Relaxed structures: SrAl

Films of SrAl with (10-10) faces were cut to different thicknesses. Each has the bulk's composition, and bare surfaces. The in-plane lattice was held at the bulk's, and all atoms relaxed.

SrAl (P63/mmc), relaxed in PBEsol:
{"group": "P6_3/mmc", "cell": {"a": 4.466, "c": 16.569}, "sites": [["Al", "2b", 0, 0, 0.25], ["Al", "2c", "1/3", "2/3", 0.25], ["Sr", "4f", "1/3", "2/3", 0.6141]]}

The (10-10) surface of SrAl (P63/mmc), 3.9 Å film, relaxed in PBEsol:
8
Lattice="4.4655 0 0 0 16.5686 0 0 0 15.5786" pbc="T T F"
Al 0 4.142 5.829
Al 2.233 4.142 7.047
Sr 0 10.286 7.356
Sr 0 14.567 7.356
Sr 0 2.002 8.222
Sr 0 6.282 8.222
Al 2.233 12.426 8.532
Al 0 12.426 9.75

The (10-10) surface of SrAl (P63/mmc), 7.7 Å film, relaxed in PBEsol:
16
Lattice="4.4655 0 0 0 16.5686 0 0 0 19.4464" pbc="T T F"
Al 0 4.142 6.48
Sr 0 10.186 6.9
Sr 0 14.667 6.9
Al 2.233 4.142 7.566
Al 2.233 12.426 7.815
Sr 0 1.905 9.004
Sr 0 6.379 9.004
Al 0 12.426 9.254
Al 2.233 4.142 10.192
Sr 2.233 10.189 10.443
Sr 2.233 14.664 10.443
Al 0 4.142 11.631
Al 0 12.426 11.881
Sr 2.233 1.902 12.547
Sr 2.233 6.382 12.547
Al 2.233 12.426 12.966

The (10-10) surface of SrAl (P63/mmc), 7.7 Å film, relaxed in r2SCAN:
16
Lattice="4.5041 0 0 0 16.9379 0 0 0 19.4464" pbc="T T F"
Al 0 4.234 6.429
Sr 0 10.461 6.922
Sr 0 14.945 6.922
Al 2.252 4.234 7.469
Al 2.252 12.703 7.914
Sr 0 1.932 8.926
Sr 0 6.537 8.926
Al 0 12.703 9.333
Al 2.252 4.234 10.113
Sr 2.252 10.401 10.521
Sr 2.252 15.005 10.521
Al 0 4.234 11.533
Al 0 12.703 11.977
Sr 2.252 1.992 12.525
Sr 2.252 6.477 12.525
Al 2.252 12.703 13.017

The (10-10) surface of SrAl (P63/mmc), 11.6 Å film, relaxed in PBEsol:
24
Lattice="4.4655 0 0 0 16.5686 0 0 0 23.3143" pbc="T T F"
Al 0 4.142 6.54
Sr 0 10.207 6.866
Sr 0 14.646 6.866
Al 2.233 4.142 7.605
Al 2.233 12.426 7.775
Sr 0 1.858 9.022
Sr 0 6.426 9.022
Al 0 12.426 9.224
Al 2.233 4.142 10.223
Sr 2.233 10.19 10.465
Sr 2.233 14.663 10.465
Al 0 4.142 11.519
Al 0 12.426 11.795
Sr 2.233 1.906 12.849
Sr 2.233 6.378 12.849
Al 2.233 12.426 13.091
Al 0 4.142 14.09
Sr 0 10.142 14.292
Sr 0 14.711 14.292
Al 2.233 4.142 15.539
Al 2.233 12.426 15.709
Sr 0 1.923 16.449
Sr 0 6.361 16.449
Al 0 12.426 16.774

The (10-10) surface of SrAl (P63/mmc), 11.6 Å film, relaxed in r2SCAN:
24
Lattice="4.5041 0 0 0 16.9379 0 0 0 23.3143" pbc="T T F"
Al 0 4.234 6.496
Sr 0 10.473 6.874
Sr 0 14.934 6.874
Al 2.252 4.234 7.514
Al 2.252 12.703 7.845
Sr 0 1.894 8.951
Sr 0 6.575 8.951
Al 0 12.703 9.276
Al 2.252 4.234 10.153
Sr 2.252 10.423 10.508
Sr 2.252 14.984 10.508
Al 0 4.234 11.452
Al 0 12.703 11.863
Sr 2.252 1.954 12.806
Sr 2.252 6.515 12.806
Al 2.252 12.703 13.162
Al 0 4.234 14.038
Sr 0 10.363 14.363
Sr 0 15.044 14.363
Al 2.252 4.234 15.469
Al 2.252 12.703 15.8
Sr 0 2.004 16.44
Sr 0 6.465 16.44
Al 0 12.703 16.818
